Computed properties of Mn3FeCo2 (P4/mmm)

This crystal was modelled from Mn3FeNi2 (P4/mmm; itself made from NiMn by substitution) by replacing Ni by Co.

Structure relaxed by PBEsol in the program VASP. Also run on that structure: r2SCAN (Quantum ESPRESSO). Relaxed separately: the machine-learned potential MACE-MPA-0.

Computing times, on virtual CPUs of a shared Intel Xeon server
Method | k-points | One run
PBEsol (VASP) | 13×13×5 | not given
r2SCAN (Quantum ESPRESSO) | 13×13×5 | 6.2 min on 16 CPUs
MACE-MPA-0 | n/a | under 1 s on 1 CPU
PBEsol+DMFT (w2dynamics) | 16×16×6 | not given
One run is the wall time to compute the 6-atom cell from scratch, at fixed geometry with those k-points, plus any analysis of its bands, orbitals and charges, which differs between methods. DMFT's k-points and times are for primitive cells, which can have fewer atoms, and one run covers its bands and all the iterations of its loop.

The formation energy's elemental references include antiferromagnetic fcc Mn. The anisotropy is the energy with the spins across an axis, as a mean over such directions, less that with them along it. Here that axis is the crystal's main axis of symmetry. It is the spin-orbit part alone, with no dipolar or shape energy, for a perfectly ordered crystal at 0 K, from the magnetic force theorem on a finer k-mesh than the one listed (in the first method, 23×23×8). In tests on 17 metals, PBEsol gave the measured sign for 16, but came within a factor of two for only 10. The spins were started parallel, and another order may lie lower.

The crystal is tetragonal (P4/mmm). Its primitive cell in fractional coordinates:
a, b, c = 2.796, 2.796, 8.394 Å; α, β, γ = 90°, 90°, 90°
Mn 0 0 0
Mn 0 0 0.336
Mn 0 0 0.664
Fe 0.5 0.5 0.5
Co 0.5 0.5 0.1676
Co 0.5 0.5 0.8324

At 0 K, MACE-MPA-0 finds no imaginary vibration in a supercell of 24 atoms. In PBEsol it is unstable against its elements.

Property | Method and value
Formation energy (eV/atom) | PBEsol gives 0.044, MACE-MPA-0 gives −0.005
Spin moment per atom (μB) | PBEsol gives 1.83, r2SCAN gives 2.33
Volume per atom (Å³) | PBEsol gives 10.94, MACE-MPA-0 gives 11.77
Magnetocrystalline anisotropy (positive for an easy axis), in meV/atom | PBEsol gives −0.007

It has no band gap in PBEsol. Dynamical mean-field theory (PBEsol+DMFT in w2dynamics; U = 7.3 eV and J = 0.88 eV on Co d; U = 6.6 eV and J = 0.82 eV on Fe d; U = 6 eV and J = 0.76 eV on Mn d) describes the paramagnet at 600 K. Such results depend on U and J. The paramagnet is a bad metal, in which d electrons of Mn scatter too strongly to form quasiparticles, so it has no mass enhancement. It has unscreened d moments of up to 3.1 μB.